Relaxed structures from a DFT study of interstitial C in HfO2 (Pca21)

They can include metastable forms and reference structures, such as a clean host or a free molecule. Learned potentials proposed many of the starting structures, and made any amorphous part.

A periodic cell (CHf32O64, charge -2), relaxed in r2SCAN:
97
Lattice="10.4923 0 0 5.2462 -10.0601 0 5.2462 0 -10.1175" pbc="T T T"
Hf 15.929 -8.876 -10.115
Hf 13.254 -6.219 -10.099
Hf 10.65 -3.862 -10.08
Hf 15.902 -3.817 -10.081
O 19.741 -9.849 -8.998
O 14.563 -9.9 -8.913
O 11.941 -5.166 -8.861
O 17.131 -5.191 -8.865
O 14.539 -4.852 -8.853
O 9.254 -4.811 -8.868
O 6.66 -0.172 -8.94
O 11.936 -0.173 -8.872
O 11.171 -7.806 -8.642
O 13.849 -2.163 -8.356
O 16.436 -7.901 -8.285
O 8.478 -7.11 -8.306
O 5.965 -2.808 -8.296
O 11.21 -2.837 -8.302
O 8.582 -2.16 -8.312
O 13.766 -7.195 -8.234
Hf 18.28 -8.869 -7.603
Hf 15.565 -6.21 -7.59
Hf 7.694 -3.842 -7.601
Hf 12.971 -3.84 -7.615
Hf 10.333 -1.139 -7.613
Hf 5.104 -0.993 -7.602
Hf 12.844 -8.886 -7.499
C 10.71 -8.416 -7.393
Hf 10.266 -6.32 -7.42
O 14.359 -9.867 -6.37
O 11.699 -0.18 -6.358
O 8.987 -10.01 -6.328
O 11.741 -5.278 -6.314
O 6.456 -5.231 -6.336
O 9.077 -4.845 -6.324
O 14.341 -4.828 -6.337
O 6.598 -0.413 -6.28
O 7.242 -7.894 -5.763
O 15.09 -7.164 -5.755
O 12.406 -2.895 -5.794
O 4.549 -2.187 -5.773
O 9.809 -2.181 -5.781
O 7.221 -2.945 -5.719
O 12.602 -7.999 -5.499
O 9.82 -6.995 -5.403
Hf 10.711 -8.808 -5.19
Hf 15.922 -8.893 -5.106
Hf 10.662 -3.894 -5.079
Hf 5.425 -3.832 -5.077
Hf 8.067 -1.194 -5.068
Hf 13.269 -1.221 -5.06
Hf 7.995 -6.159 -5.001
Hf 13.322 -6.177 -5.034
O 14.534 -9.868 -3.854
O 9.278 -9.832 -3.853
O 6.628 -5.204 -3.767
O 11.896 -5.214 -3.788
O 9.253 -4.772 -3.764
O 14.52 -4.817 -3.804
O 6.643 -0.176 -3.812
O 11.892 -0.187 -3.85
O 5.935 -7.898 -3.27
O 11.209 -2.851 -3.29
O 11.16 -7.89 -3.181
O 13.818 -7.15 -3.204
O 5.943 -2.839 -3.248
O 3.322 -2.153 -3.228
O 8.56 -2.155 -3.219
O 8.505 -7.126 -3.143
Hf 7.72 -8.89 -2.592
Hf 12.907 -8.855 -2.585
Hf 10.313 -1.181 -2.593
Hf 5.082 -1.126 -2.574
Hf 5.071 -6.199 -2.53
Hf 10.29 -6.192 -2.524
Hf 7.677 -3.842 -2.504
Hf 12.934 -3.849 -2.517
O 14.324 -9.879 -1.364
O 1.244 -0.225 -1.36
O 9.091 -9.853 -1.31
O 11.676 -5.19 -1.266
O 3.827 -4.832 -1.28
O 6.461 -0.179 -1.286
O 6.432 -5.218 -1.249
O 9.045 -4.84 -1.241
O 7.161 -7.895 -0.79
O 4.518 -7.211 -0.773
O 9.804 -2.152 -0.757
O 12.421 -7.882 -0.717
O 9.791 -7.18 -0.664
O 1.927 -2.856 -0.716
O 7.166 -2.859 -0.713
O 4.561 -2.163 -0.73
Hf 5.405 -8.939 -0.192
Hf 13.287 -6.177 0.001
Hf 2.829 -1.16 -0.016
Hf 8.04 -1.164 -0.033

A periodic cell (CHf32O64, charge -1, atomic moments summing to 0.7 μB), relaxed in r2SCAN:
97
Lattice="10.4923 0 0 5.2462 -10.0601 0 5.2462 0 -10.1175" pbc="T T T"
Hf 10.712 -8.908 -10.106
Hf 15.936 -8.873 -10.073
Hf 13.307 -6.214 -10.105
Hf 18.558 -6.212 -10.056
Hf 15.902 -3.857 -10.059
Hf 13.32 -1.174 -10.103
O 19.8 -9.86 -8.861
O 6.706 -0.192 -8.864
O 14.57 -9.891 -8.834
O 11.921 -5.231 -8.843
O 17.168 -5.229 -8.802
O 14.541 -4.861 -8.826
O 9.306 -4.84 -8.832
O 11.943 -0.189 -8.827
O 11.198 -2.868 -8.362
O 11.221 -7.896 -8.287
O 16.465 -7.87 -8.289
O 8.599 -7.191 -8.262
O 13.846 -7.217 -8.31
O 5.948 -2.872 -8.254
O 8.582 -2.165 -8.255
O 13.856 -2.179 -8.339
Hf 12.983 -8.898 -7.578
Hf 18.207 -8.88 -7.565
Hf 10.35 -6.196 -7.566
Hf 12.929 -3.836 -7.588
Hf 5.109 -1.155 -7.597
Hf 10.366 -1.206 -7.558
Hf 15.582 -6.194 -7.548
Hf 7.694 -3.841 -7.545
O 14.345 -9.879 -6.315
O 9.113 -9.841 -6.343
O 6.433 -5.2 -6.275
O 11.722 -5.198 -6.307
O 9.09 -4.833 -6.309
O 14.303 -4.803 -6.285
O 6.489 -0.176 -6.328
O 11.71 -0.134 -6.326
O 12.267 -2.715 -5.997
O 7.187 -7.864 -5.761
O 12.447 -7.881 -5.768
O 15.042 -7.22 -5.795
O 4.607 -2.109 -5.839
O 9.821 -7.174 -5.748
O 7.162 -2.866 -5.724
O 9.767 -2.177 -5.746
Hf 10.701 -8.856 -5.066
Hf 15.924 -8.89 -5.057
Hf 8.054 -1.178 -5.05
Hf 13.327 -1.176 -5.086
Hf 8.046 -6.174 -5.035
Hf 13.326 -6.209 -5.011
Hf 5.351 -3.827 -4.99
Hf 10.698 -3.85 -5.039
O 13.683 -2.971 -4.047
O 14.557 -9.883 -3.792
O 9.325 -9.772 -3.817
O 11.897 -5.277 -3.778
O 6.722 -5.188 -3.762
O 14.682 -5.09 -3.791
O 9.304 -4.833 -3.786
O 6.688 -0.175 -3.783
O 11.918 -0.201 -3.817
O 5.991 -7.916 -3.253
O 11.221 -7.9 -3.213
O 13.85 -7.263 -3.213
O 8.582 -7.188 -3.221
O 11.153 -2.898 -3.208
O 5.904 -2.836 -3.205
O 8.563 -2.151 -3.219
C 3.273 -2.078 -2.976
Hf 7.74 -8.916 -2.543
Hf 12.98 -8.892 -2.499
Hf 5.149 -6.27 -2.474
Hf 10.321 -6.216 -2.523
Hf 7.72 -3.848 -2.51
Hf 10.351 -1.178 -2.528
Hf 5.159 -1.065 -2.507
Hf 12.891 -3.948 -2.4
O 14.376 -9.876 -1.262
O 9.135 -9.835 -1.255
O 1.263 -0.211 -1.273
O 11.678 -5.253 -1.207
O 6.483 -5.221 -1.246
O 3.854 -4.872 -1.238
O 9.084 -4.843 -1.25
O 6.514 -0.164 -1.215
O 7.18 -7.887 -0.736
O 12.445 -7.886 -0.678
O 4.562 -7.223 -0.663
O 9.806 -7.203 -0.696
O 7.199 -2.858 -0.711
O 9.823 -2.168 -0.708
O 1.93 -2.936 -0.551
O 4.631 -2.115 -0.608
Hf 5.43 -3.854 0.001
Hf 2.855 -1.214 -0.016

A periodic cell (CHf32O64, charge +3, atomic moments summing to 0.8 μB), relaxed in r2SCAN:
97
Lattice="10.4923 0 0 5.2462 -10.0601 0 5.2462 0 -10.1175" pbc="T T T"
Hf 10.616 -8.94 -10.075
Hf 18.569 -6.188 -10.09
Hf 15.94 -3.853 -10.112
Hf 10.63 -3.788 -10.096
Hf 13.331 -1.221 -10.098
Hf 13.227 -5.973 -9.976
Hf 8.015 -1.231 -10.011
Hf 16.153 -8.995 -9.912
O 17.152 -5.226 -8.852
O 6.687 -0.152 -8.852
O 14.595 -9.881 -8.768
O 19.834 -9.88 -8.81
O 11.883 -5.111 -8.801
O 9.29 -4.837 -8.845
O 14.521 -4.804 -8.849
O 12.031 -0.177 -8.795
O 11.251 -7.819 -8.382
O 8.6 -7.204 -8.3
O 13.844 -7.171 -8.339
O 5.974 -2.847 -8.323
O 11.197 -2.799 -8.314
O 8.569 -2.194 -8.301
O 13.845 -2.165 -8.279
O 16.503 -7.876 -8.214
Hf 12.947 -8.849 -7.564
Hf 10.322 -6.195 -7.561
Hf 15.557 -6.187 -7.56
Hf 7.691 -3.878 -7.565
Hf 18.26 -8.858 -7.47
Hf 12.934 -3.787 -7.516
Hf 5.102 -1.193 -7.54
Hf 10.312 -1.187 -7.507
O 9.093 -9.889 -6.266
O 14.282 -9.871 -6.285
O 6.457 -5.235 -6.312
O 11.695 -5.199 -6.302
O 9.078 -4.829 -6.315
O 14.327 -4.83 -6.319
O 6.448 -0.165 -6.312
O 11.684 -0.161 -6.34
O 12.374 -7.861 -5.785
O 9.754 -7.215 -5.797
O 14.993 -7.199 -5.802
O 7.135 -2.856 -5.779
O 12.373 -2.834 -5.761
O 4.526 -2.188 -5.756
O 9.753 -2.156 -5.743
O 7.169 -7.937 -5.643
Hf 15.805 -8.909 -5.106
Hf 8.022 -6.177 -5.054
Hf 5.41 -3.874 -5.052
Hf 10.66 -8.873 -5.031
Hf 13.267 -6.19 -5.049
Hf 10.636 -3.84 -5.05
Hf 7.998 -1.176 -5.027
Hf 13.289 -1.197 -5.047
O 11.794 -0.265 -3.883
O 14.479 -9.85 -3.765
O 6.63 -5.207 -3.77
O 11.866 -5.213 -3.795
O 9.256 -4.809 -3.799
O 14.489 -4.811 -3.791
O 6.62 -0.18 -3.772
O 9.228 -9.854 -3.731
O 5.878 -7.864 -3.283
O 8.56 -7.15 -3.278
O 11.179 -7.871 -3.231
O 13.79 -7.172 -3.221
O 5.951 -2.854 -3.236
O 11.179 -2.872 -3.216
O 8.549 -2.167 -3.217
O 3.326 -2.149 -3.221
Hf 7.533 -8.864 -2.849
Hf 10.345 -6.139 -2.613
Hf 5.114 -1.208 -2.553
Hf 12.933 -8.876 -2.507
Hf 5.033 -6.156 -2.519
Hf 7.698 -3.867 -2.512
Hf 12.926 -3.842 -2.53
Hf 10.297 -1.171 -2.525
O 11.683 -5.254 -1.259
O 9.1 -4.899 -1.253
O 3.834 -4.812 -1.253
O 1.24 -0.079 -1.336
O 14.318 -9.872 -1.227
O 6.448 -5.228 -1.214
O 6.469 -0.215 -1.232
O 9.075 -9.616 -1.02
C 8.712 -8.302 -1.042
O 7.458 -7.918 -0.66
O 12.409 -7.873 -0.673
O 9.672 -7.412 -0.745
O 4.616 -7.214 -0.717
O 1.928 -2.859 -0.707
O 7.17 -2.885 -0.696
O 9.812 -2.169 -0.707
O 4.529 -2.049 -0.719

A periodic cell (CHf32O64, charge +4), relaxed in HSE06:
97
Lattice="10.4923 0 0 5.2462 -10.0601 0 5.2462 0 -10.1175" pbc="T T T"
O 19.769 -9.808 -8.863
O 14.46 -4.966 -8.926
O 11.884 -0.214 -8.854
O 6.616 -0.122 -8.853
O 14.534 -9.867 -8.806
O 11.905 -5.734 -8.807
O 17.147 -5.19 -8.837
O 9.255 -4.785 -8.841
O 13.43 -7.265 -8.358
C 12.213 -6.911 -8.441
O 16.366 -7.867 -8.323
O 8.556 -7.201 -8.291
O 11.229 -3.033 -8.331
O 5.915 -2.851 -8.308
O 8.569 -2.122 -8.303
O 13.803 -2.137 -8.328
O 11.289 -7.746 -8.188
Hf 18.146 -8.897 -7.579
Hf 15.651 -6.133 -7.552
Hf 7.645 -3.777 -7.579
Hf 10.373 -1.256 -7.583
Hf 5.031 -1.154 -7.608
Hf 13.007 -3.74 -7.457
Hf 13.029 -9.204 -7.425
Hf 10.004 -6.068 -7.395
O 11.65 -5.193 -6.386
O 14.384 -10.012 -6.264
O 9.098 -9.839 -6.334
O 6.406 -5.199 -6.289
O 14.31 -4.888 -6.337
O 8.938 -4.833 -6.267
O 6.472 -0.258 -6.317
O 11.709 -0.191 -6.324
O 14.961 -7.286 -5.917
O 7.131 -7.875 -5.789
O 12.405 -7.937 -5.828
O 7.13 -2.864 -5.754
O 12.407 -2.824 -5.774
O 4.48 -2.187 -5.843
O 9.778 -2.246 -5.812
O 9.72 -7.18 -5.685
Hf 13.291 -6.251 -5.053
Hf 10.669 -8.887 -5.049
Hf 15.91 -8.889 -5.038
Hf 10.662 -3.855 -5.018
Hf 5.375 -3.816 -5.027
Hf 8.048 -1.248 -4.978
Hf 13.289 -1.118 -5.04
Hf 7.948 -6.222 -4.934
O 14.529 -9.878 -3.782
O 9.262 -9.817 -3.79
O 6.615 -5.176 -3.751
O 11.926 -5.213 -3.823
O 9.28 -4.846 -3.823
O 14.515 -4.849 -3.8
O 6.643 -0.178 -3.804
O 11.901 -0.169 -3.785
O 11.23 -7.872 -3.293
O 5.985 -7.848 -3.281
O 13.864 -7.212 -3.284
O 11.222 -2.865 -3.253
O 5.959 -2.81 -3.255
O 3.358 -2.147 -3.27
O 8.613 -2.168 -3.226
O 8.55 -7.108 -3.093
Hf 10.417 -6.164 -2.597
Hf 7.704 -8.869 -2.508
Hf 12.957 -8.884 -2.543
Hf 5.076 -6.191 -2.513
Hf 7.68 -3.806 -2.544
Hf 12.973 -3.836 -2.542
Hf 10.359 -1.175 -2.536
Hf 5.077 -1.118 -2.544
O 9.193 -4.728 -1.37
O 14.362 -9.854 -1.287
O 11.751 -5.212 -1.272
O 3.864 -4.823 -1.266
O 1.237 -0.175 -1.278
O 6.491 -0.188 -1.278
O 9.101 -9.84 -1.244
O 6.504 -5.181 -1.225
O 7.136 -7.863 -0.685
O 12.423 -7.895 -0.722
O 4.544 -7.186 -0.703
O 9.839 -7.181 -0.747
O 7.151 -2.852 -0.72
O 1.931 -2.84 -0.718
O 4.529 -2.125 -0.727
O 9.807 -2.122 -0.694
Hf 8.202 -6.132 -0.337
Hf 5.354 -8.941 -0.112
Hf 5.346 -3.772 -0.068
Hf 10.69 -8.905 -0.004
Hf 13.278 -6.191 -0.005
Hf 10.691 -3.827 -0.016
Hf 8.041 -1.162 -0.029
Hf 2.78 -1.135 -0.004

A periodic cell (CHf32O64, charge +3, net moment 1 μB), relaxed in HSE06:
97
Lattice="10.4923 0 0 5.2462 -10.0601 0 5.2462 0 -10.1175" pbc="T T T"
Hf 15.907 -8.881 -10.107
Hf 13.271 -6.205 -10.108
Hf 15.876 -3.855 -10.113
Hf 13.258 -1.179 -10.115
O 17.107 -5.228 -8.862
O 9.241 -4.824 -8.862
O 14.495 -4.839 -8.858
O 6.568 -0.256 -8.932
O 14.485 -9.885 -8.819
O 19.729 -9.859 -8.844
O 11.877 -5.227 -8.836
O 11.873 -0.194 -8.85
O 11.154 -7.887 -8.325
O 16.436 -7.887 -8.307
O 8.554 -7.186 -8.301
O 13.827 -7.209 -8.317
O 5.927 -2.878 -8.287
O 11.198 -2.876 -8.317
O 8.57 -2.16 -8.3
O 13.796 -2.173 -8.298
Hf 12.822 -8.922 -7.851
Hf 15.581 -6.173 -7.668
Hf 18.18 -8.884 -7.582
Hf 10.287 -6.177 -7.596
Hf 7.679 -3.855 -7.607
Hf 12.945 -3.869 -7.591
Hf 5.046 -1.177 -7.591
Hf 10.373 -1.23 -7.647
O 6.472 -0.091 -6.38
O 9.06 -9.877 -6.299
O 6.443 -5.265 -6.326
O 11.69 -5.215 -6.287
O 14.352 -4.872 -6.322
O 9.085 -4.81 -6.324
O 11.693 -0.213 -6.308
O 14.232 -9.501 -6.243
O 7.161 -7.873 -5.758
O 12.682 -7.853 -5.812
O 14.895 -7.354 -5.775
O 9.858 -7.206 -5.788
O 7.176 -2.871 -5.786
O 12.405 -2.883 -5.776
O 4.56 -2.166 -5.774
O 9.765 -2.032 -5.809
C 13.942 -8.313 -5.637
Hf 5.451 -3.854 -5.071
Hf 10.615 -3.782 -5.055
Hf 10.599 -8.932 -5.025
Hf 8.07 -6.187 -5.048
Hf 8.01 -1.24 -4.963
Hf 13.318 -1.222 -5.045
Hf 16.14 -8.975 -4.876
Hf 13.216 -5.928 -4.942
O 9.333 -9.883 -3.764
O 14.599 -9.949 -3.779
O 6.642 -5.235 -3.802
O 11.857 -5.107 -3.754
O 9.275 -4.836 -3.795
O 14.509 -4.778 -3.794
O 6.688 -0.137 -3.806
O 12.023 -0.171 -3.748
O 11.247 -7.825 -3.334
O 8.592 -7.206 -3.26
O 13.816 -7.139 -3.274
O 5.98 -2.844 -3.286
O 11.202 -2.798 -3.28
O 8.569 -2.211 -3.258
O 5.993 -7.887 -3.169
O 3.345 -2.156 -3.225
Hf 12.951 -8.839 -2.52
Hf 5.059 -6.187 -2.515
Hf 10.314 -6.199 -2.515
Hf 7.687 -3.89 -2.513
Hf 12.93 -3.79 -2.467
Hf 5.106 -1.196 -2.497
Hf 10.324 -1.191 -2.469
Hf 7.766 -8.863 -2.43
O 14.305 -9.865 -1.262
O 6.461 -5.247 -1.259
O 11.697 -5.208 -1.254
O 3.837 -4.833 -1.271
O 9.077 -4.844 -1.258
O 1.209 -0.179 -1.279
O 6.465 -0.173 -1.268
O 9.107 -9.89 -1.226
O 12.378 -7.873 -0.742
O 4.508 -7.2 -0.747
O 9.756 -7.221 -0.748
O 7.135 -2.864 -0.732
O 1.876 -2.849 -0.708
O 4.528 -2.194 -0.718
O 9.754 -2.167 -0.706
O 7.17 -7.939 -0.617
Hf 5.339 -8.904 -0.045
Hf 13.268 -6.196 -0.004
Hf 5.409 -3.887 -0.012
Hf 2.799 -1.202 -0.009

A periodic cell (CHf32O64, charge +2), relaxed in HSE06:
97
Lattice="10.4923 0 0 5.2462 -10.0601 0 5.2462 0 -10.1175" pbc="T T T"
Hf 10.661 -3.871 -10.105
O 19.725 -9.911 -8.907
O 11.855 -0.266 -8.866
O 6.621 -0.044 -8.907
O 14.539 -9.873 -8.847
O 11.874 -5.287 -8.792
O 17.158 -5.267 -8.849
O 9.213 -4.879 -8.833
O 14.52 -4.853 -8.848
C 10.16 -8.016 -8.591
O 16.549 -7.873 -8.321
O 9.006 -7.403 -8.315
O 13.781 -7.225 -8.29
O 5.944 -2.851 -8.333
O 13.814 -2.159 -8.309
O 8.552 -2.139 -8.279
O 11.161 -2.959 -8.244
O 11.01 -7.903 -7.655
Hf 18.104 -9.029 -7.56
Hf 15.575 -6.203 -7.578
Hf 7.646 -3.831 -7.601
Hf 12.999 -3.836 -7.568
Hf 5.094 -1.157 -7.61
Hf 10.318 -1.224 -7.588
Hf 13.044 -8.95 -7.545
Hf 10.349 -5.856 -7.361
O 9.136 -9.825 -6.353
O 6.501 -0.195 -6.353
O 11.734 -0.197 -6.351
O 14.376 -9.885 -6.333
O 6.478 -5.214 -6.327
O 14.365 -4.837 -6.32
O 9.082 -4.724 -6.281
O 11.781 -5.13 -6.226
O 7.205 -7.889 -5.807
O 15.074 -7.193 -5.778
O 7.16 -2.855 -5.788
O 12.44 -2.824 -5.757
O 4.566 -2.15 -5.806
O 12.5 -7.924 -5.681
O 9.818 -2.125 -5.725
O 9.822 -7.029 -5.61
Hf 10.694 -8.83 -5.076
Hf 5.428 -3.838 -5.052
Hf 8.027 -1.173 -5.058
Hf 13.339 -1.161 -5.055
Hf 15.924 -8.886 -5.045
Hf 8.024 -6.196 -5.003
Hf 13.327 -6.196 -5.016
Hf 10.694 -3.776 -4.956
O 14.515 -9.86 -3.829
O 9.296 -9.84 -3.809
O 6.65 -5.207 -3.776
O 11.919 -5.207 -3.758
O 9.274 -4.811 -3.768
O 14.539 -4.823 -3.786
O 6.642 -0.177 -3.816
O 11.911 -0.186 -3.847
O 8.576 -2.179 -3.258
O 3.352 -2.148 -3.252
O 5.957 -7.925 -3.228
O 11.188 -7.893 -3.221
O 8.545 -7.171 -3.197
O 13.835 -7.18 -3.245
O 5.969 -2.851 -3.239
O 11.234 -2.867 -3.198
Hf 7.744 -8.914 -2.553
Hf 12.931 -8.87 -2.568
Hf 10.312 -1.192 -2.594
Hf 5.1 -6.2 -2.542
Hf 10.317 -6.194 -2.534
Hf 7.705 -3.864 -2.512
Hf 12.989 -3.838 -2.517
Hf 5.097 -1.161 -2.532
O 14.318 -9.929 -1.356
O 1.3 -0.314 -1.364
O 9.115 -9.865 -1.263
O 11.738 -5.239 -1.266
O 3.868 -4.83 -1.264
O 9.103 -4.844 -1.255
O 6.487 -0.194 -1.276
O 6.472 -5.238 -1.238
O 4.485 -7.214 -0.823
O 7.131 -7.919 -0.711
O 12.434 -7.908 -0.704
O 9.79 -7.201 -0.697
O 1.951 -2.905 -0.671
O 7.155 -2.901 -0.681
O 4.552 -2.17 -0.698
O 9.792 -2.173 -0.739
Hf 5.368 -8.988 -0.322
Hf 13.261 -6.159 -0.1
Hf 10.675 -8.897 -0.016
Hf 8.043 -6.223 -0.005
Hf 10.658 -3.86 -0.016
Hf 2.799 -1.168 -0.005
Hf 8.03 -1.21 -0.031

A periodic cell (CHf32O64, charge +1, net moment 1 μB), relaxed in HSE06:
97
Lattice="10.4923 0 0 5.2462 -10.0601 0 5.2462 0 -10.1175" pbc="T T T"
Hf 10.661 -3.862 -10.105
O 19.724 -9.948 -8.944
O 14.54 -4.863 -8.851
O 11.86 -0.261 -8.87
O 6.629 -0.04 -8.895
O 14.532 -9.87 -8.849
O 17.172 -5.267 -8.845
O 11.914 -5.238 -8.795
O 9.233 -4.872 -8.849
C 10.264 -7.82 -8.583
O 16.529 -7.883 -8.319
O 8.925 -7.415 -8.26
O 13.761 -7.224 -8.287
O 11.166 -2.934 -8.253
O 5.955 -2.843 -8.338
O 13.822 -2.177 -8.32
O 8.557 -2.145 -8.289
Hf 18.14 -9.013 -7.588
Hf 15.58 -6.207 -7.584
Hf 7.665 -3.84 -7.599
Hf 13.003 -3.836 -7.568
Hf 10.32 -1.212 -7.591
Hf 5.092 -1.143 -7.626
Hf 13.014 -8.94 -7.526
O 11.004 -7.987 -7.475
Hf 10.37 -5.93 -7.4
O 9.125 -9.847 -6.36
O 11.738 -0.199 -6.351
O 14.375 -9.886 -6.336
O 6.476 -5.218 -6.332
O 9.088 -4.755 -6.303
O 14.37 -4.837 -6.326
O 6.516 -0.242 -6.337
O 11.789 -5.152 -6.237
O 7.215 -7.893 -5.809
O 15.077 -7.194 -5.789
O 7.175 -2.87 -5.781
O 12.436 -2.83 -5.759
O 4.561 -2.158 -5.815
O 9.815 -2.14 -5.738
O 12.543 -7.959 -5.617
O 9.837 -7.008 -5.542
Hf 15.933 -8.885 -5.06
Hf 10.699 -8.823 -5.111
Hf 5.432 -3.835 -5.063
Hf 8.032 -1.176 -5.056
Hf 13.336 -1.163 -5.06
Hf 8.03 -6.2 -5.011
Hf 13.328 -6.194 -5.021
Hf 10.69 -3.797 -4.977
O 14.526 -9.861 -3.831
O 9.297 -9.836 -3.821
O 6.654 -5.201 -3.781
O 11.92 -5.208 -3.758
O 9.272 -4.803 -3.766
O 14.539 -4.819 -3.794
O 6.646 -0.177 -3.812
O 11.913 -0.184 -3.839
O 5.959 -7.908 -3.256
O 13.831 -7.173 -3.255
O 8.572 -2.176 -3.254
O 3.347 -2.149 -3.256
O 11.181 -7.899 -3.214
O 8.533 -7.16 -3.18
O 11.227 -2.864 -3.215
O 5.963 -2.845 -3.248
Hf 7.73 -8.902 -2.552
Hf 12.93 -8.86 -2.573
Hf 10.314 -1.188 -2.587
Hf 5.089 -6.198 -2.549
Hf 10.314 -6.201 -2.537
Hf 7.7 -3.859 -2.513
Hf 12.977 -3.836 -2.518
Hf 5.094 -1.153 -2.542
O 14.313 -9.927 -1.358
O 9.102 -9.863 -1.269
O 11.734 -5.243 -1.254
O 3.856 -4.833 -1.267
O 9.089 -4.849 -1.252
O 1.277 -0.291 -1.344
O 6.476 -0.191 -1.277
O 6.455 -5.243 -1.235
O 4.446 -7.244 -0.875
O 9.789 -2.188 -0.752
O 7.117 -7.911 -0.726
O 12.421 -7.906 -0.703
O 9.781 -7.203 -0.695
O 1.947 -2.894 -0.683
O 7.153 -2.898 -0.693
O 4.546 -2.165 -0.706
Hf 5.343 -8.961 -0.259
Hf 13.281 -6.173 -0.076
Hf 10.671 -8.895 -0.015
Hf 8.03 -6.225 -0.002
Hf 10.661 -3.861 -0.011
Hf 2.794 -1.161 -0.002
Hf 8.036 -1.202 -0.033

A periodic cell (CHf32O64), relaxed in HSE06:
97
Lattice="10.4923 0 0 5.2462 -10.0601 0 5.2462 0 -10.1175" pbc="T T T"
Hf 13.261 -6.218 -10.115
Hf 18.563 -6.227 -10.1
Hf 10.668 -3.873 -10.1
Hf 8.047 -1.179 -10.109
O 19.772 -9.878 -8.934
O 11.9 -0.205 -8.865
O 6.649 -0.071 -8.888
O 14.542 -9.884 -8.845
C 10.711 -7.597 -8.758
O 11.946 -5.156 -8.816
O 17.142 -5.236 -8.844
O 14.537 -4.857 -8.846
O 9.232 -4.777 -8.845
O 16.43 -7.906 -8.297
O 8.587 -7.21 -8.264
O 13.737 -7.218 -8.282
O 11.197 -2.872 -8.283
O 5.956 -2.831 -8.329
O 8.556 -2.122 -8.259
O 13.832 -2.148 -8.312
Hf 18.186 -8.901 -7.603
O 11.126 -7.95 -7.579
Hf 15.575 -6.202 -7.585
Hf 7.672 -3.838 -7.594
Hf 12.992 -3.829 -7.566
Hf 10.355 -1.19 -7.579
Hf 5.098 -1.123 -7.624
Hf 13.051 -8.966 -7.522
Hf 10.309 -6.008 -7.445
O 9.135 -9.828 -6.363
O 14.391 -9.893 -6.318
O 6.457 -5.215 -6.326
O 11.764 -5.171 -6.265
O 9.049 -4.763 -6.282
O 14.36 -4.831 -6.32
O 6.522 -0.242 -6.328
O 11.746 -0.188 -6.341
O 7.196 -7.895 -5.775
O 15.063 -7.195 -5.788
O 7.162 -2.87 -5.762
O 12.424 -2.835 -5.757
O 4.555 -2.151 -5.809
O 9.82 -2.15 -5.737
O 12.535 -7.983 -5.611
O 9.815 -7.082 -5.598
Hf 10.702 -8.852 -5.076
Hf 15.935 -8.891 -5.06
Hf 5.418 -3.841 -5.058
Hf 13.322 -1.155 -5.074
Hf 8.029 -6.195 -5.022
Hf 13.306 -6.202 -5.045
Hf 10.682 -3.835 -5.002
Hf 8.04 -1.185 -5.05
O 9.295 -9.858 -3.815
O 14.532 -9.879 -3.82
O 6.646 -5.212 -3.784
O 11.91 -5.23 -3.764
O 9.278 -4.829 -3.763
O 14.525 -4.833 -3.791
O 6.653 -0.192 -3.794
O 11.91 -0.198 -3.832
O 5.959 -7.921 -3.252
O 13.818 -7.187 -3.282
O 3.337 -2.167 -3.254
O 8.575 -2.2 -3.261
O 11.172 -7.916 -3.201
O 8.542 -7.174 -3.191
O 5.954 -2.862 -3.238
O 11.219 -2.893 -3.215
Hf 7.729 -8.906 -2.552
Hf 10.313 -1.215 -2.582
Hf 12.94 -8.864 -2.549
Hf 5.067 -6.22 -2.544
Hf 10.32 -6.205 -2.515
Hf 7.698 -3.877 -2.518
Hf 12.975 -3.871 -2.503
Hf 5.085 -1.169 -2.53
O 14.284 -9.966 -1.352
O 9.095 -9.873 -1.263
O 11.722 -5.239 -1.252
O 1.278 -0.304 -1.346
O 6.457 -0.199 -1.269
O 6.453 -5.256 -1.242
O 3.867 -4.869 -1.25
O 9.082 -4.851 -1.249
O 4.415 -7.315 -0.918
O 7.132 -7.92 -0.743
O 12.395 -7.908 -0.699
O 9.77 -7.2 -0.687
O 1.952 -2.9 -0.681
O 7.16 -2.887 -0.715
O 4.545 -2.173 -0.703
O 9.8 -2.185 -0.733
Hf 5.355 -9.011 -0.261
Hf 10.664 -8.895 -0.009
Hf 10.668 -3.875 -0.002
Hf 8.025 -1.196 -0.016
